Crystal record: VW2B2 (P4/mbm)

VW2B2 was built from VMo2B2 (P4/mbm) by replacing Mo by W.

Method
The geometry is from r2SCAN (our DFT code, 500 eV cutoff) under symmetry constraints. Values from the hybrid HSE06 (our DFT code) and PBEsol (our DFT code) follow a separate relaxation.

Computing times, on virtual CPUs of a shared AMD EPYC server
Method | k-points | One run
r2SCAN (our DFT code) | 5×5×9 | 21 s on 1 CPU
PBEsol (our DFT code) | 5×5×9 | 18 s on 1 CPU
r2SCAN-L (VASP) | 5×5×9 | not given
SCAN (VASP) | 5×5×9 | not given
HSE06 (our DFT code) | 5×5×9 | 34 s on 4 CPUs
HISS+SOC (our DFT code) | 5×5×9 | 2.3 min on 12 CPUs
One run is the wall time to compute the 10-atom cell from scratch, at fixed geometry with those k-points, plus any analysis of its bands, orbitals and charges, which differs between methods.

The resistivity is only the part that phonons cause in a perfect, ordered crystal, by the Boltzmann equation with harmonic phonons and no thermal expansion. In tests, half of 74 compounds measured 1.1 to 2 times r2SCAN's value, or 1.2 to 2.1 times PBEsol's, in part from their defects. A quarter measured more, carbides often several times as much, and a few about a third less than was computed. Spin-orbit coupling is left out, and can matter with W: in tests with Ta, W, Re, Ir and Pt, leaving it out put the resistivity 4 to 36% low. The mean over directions is the inverse of the mean conductivity, and is near a polycrystal's value. HSE06 tends to make a metal's bands too wide and its moments too large, so a GGA is often nearer to measurement.

Properties
Property | r2SCAN | HSE06 | PBEsol
Formation energy (eV/atom) | −0.560 | −0.604 | −0.570
Volume per atom (Å³) | 10.81 | 10.72 | 10.70
Resistivity from phonons at 300 K (mean over directions), in μΩ cm | 18.9 | n/a | 19.8
Bulk modulus (GPa) | n/a | n/a | 335

It has no band gap in r2SCAN, and the states at the Fermi level are mainly V d and W d. It has none in HSE06 or HISS+SOC either.

Stability
At 0 K, r2SCAN finds no imaginary vibration in a supercell of 160 atoms.

Structure
{"space_group": "P4/mbm (No. 127)", "abc_angstrom": [5.875, 5.875, 3.133], "angles": [90, 90, 90], "sites": [["B", "4g", 0.1144, 0.3856, 0], ["V", "2a", 0, 0, 0], ["W", "4h", 0.3225, 0.1775, 0.5]]}